Relaxed structures: NbCo2

A uniaxial stress strained NbCo2 along [001]. Positive strain is tensile. The atoms and the rest of the lattice relaxed, so that the only stress is the imposed one.

NbCo2 (Fd-3m), -3% uniaxial strain along [001], relaxed in r2SCAN (VASP):
{"group": "I4_1/amd", "origin": 2, "cell": {"a": 4.764, "c": 6.47}, "sites": [["Co", "8c", 0, 0, 0], ["Nb", "4b", 0, 0.25, 0.375]]}

NbCo2 (Fd-3m), -3% uniaxial strain along [001], relaxed in PBEsol (Quantum ESPRESSO):
{"group": "I4_1/amd", "origin": 2, "cell": {"a": 4.743, "c": 6.441}, "sites": [["Co", "8d", 0, 0, 0.5], ["Nb", "4a", 0, 0.25, 0.875]]}

NbCo2 (Fd-3m), -1.5% uniaxial strain along [001], relaxed in r2SCAN (VASP):
{"group": "I4_1/amd", "origin": 2, "cell": {"a": 4.739, "c": 6.57}, "sites": [["Co", "8d", 0, 0, 0.5], ["Nb", "4a", 0, 0.25, 0.875]]}

NbCo2 (Fd-3m), -1.5% uniaxial strain along [001], relaxed in PBEsol (Quantum ESPRESSO):
{"group": "I4_1/amd", "origin": 2, "cell": {"a": 4.719, "c": 6.541}, "sites": [["Co", "8c", 0, 0, 0], ["Nb", "4b", 0, 0.25, 0.375]]}

NbCo2 (Fd-3m), +1.5% uniaxial strain along [001], relaxed in r2SCAN (VASP):
{"group": "I4_1/amd", "origin": 2, "cell": {"a": 4.695, "c": 6.77}, "sites": [["Co", "8c", 0, 0, 0], ["Nb", "4b", 0, 0.25, 0.375]]}

NbCo2 (Fd-3m), +1.5% uniaxial strain along [001], relaxed in PBEsol (Quantum ESPRESSO):
{"group": "I4_1/amd", "origin": 2, "cell": {"a": 4.674, "c": 6.74}, "sites": [["Co", "8c", 0, 0, 0], ["Nb", "4b", 0, 0.25, 0.375]]}

NbCo2 (Fd-3m), +3% uniaxial strain along [001], relaxed in r2SCAN (VASP):
{"group": "I4_1/amd", "origin": 2, "cell": {"a": 4.674, "c": 6.871}, "sites": [["Co", "8c", 0, 0, 0], ["Nb", "4b", 0, 0.25, 0.375]]}

NbCo2 (Fd-3m), +3% uniaxial strain along [001], relaxed in PBEsol (Quantum ESPRESSO):
{"group": "I4_1/amd", "origin": 2, "cell": {"a": 4.653, "c": 6.84}, "sites": [["Co", "8c", 0, 0, 0], ["Nb", "4b", 0, 0.25, 0.375]]}

NbCo2 (Fd-3m), +3% uniaxial strain along [001], relaxed in LDA (GPAW):
{"group": "I4_1/amd", "origin": 2, "cell": {"a": 4.618, "c": 6.791}, "sites": [["Co", "8c", 0, 0, 0], ["Nb", "4b", 0, 0.25, 0.375]]}

NbCo2 (Fd-3m), +3% uniaxial strain along [001], relaxed in TM (VASP):
{"group": "I4_1/amd", "origin": 2, "cell": {"a": 4.67, "c": 6.864}, "sites": [["Co", "8c", 0, 0, 0], ["Nb", "4b", 0, 0.25, 0.375]]}

NbCo2 (Fd-3m), +3% uniaxial strain along [001], other dimensions held, relaxed in r2SCAN (VASP):
{"group": "I4_1/amd", "origin": 2, "cell": {"a": 4.717, "c": 6.871}, "sites": [["Co", "8c", 0, 0, 0], ["Nb", "4b", 0, 0.25, 0.375]]}

NbCo2 (Fd-3m), +3% uniaxial strain along [001], other dimensions held, relaxed in PBEsol (Quantum ESPRESSO):
{"group": "I4_1/amd", "origin": 2, "cell": {"a": 4.696, "c": 6.84}, "sites": [["Co", "8c", 0, 0, 0], ["Nb", "4b", 0, 0.25, 0.375]]}
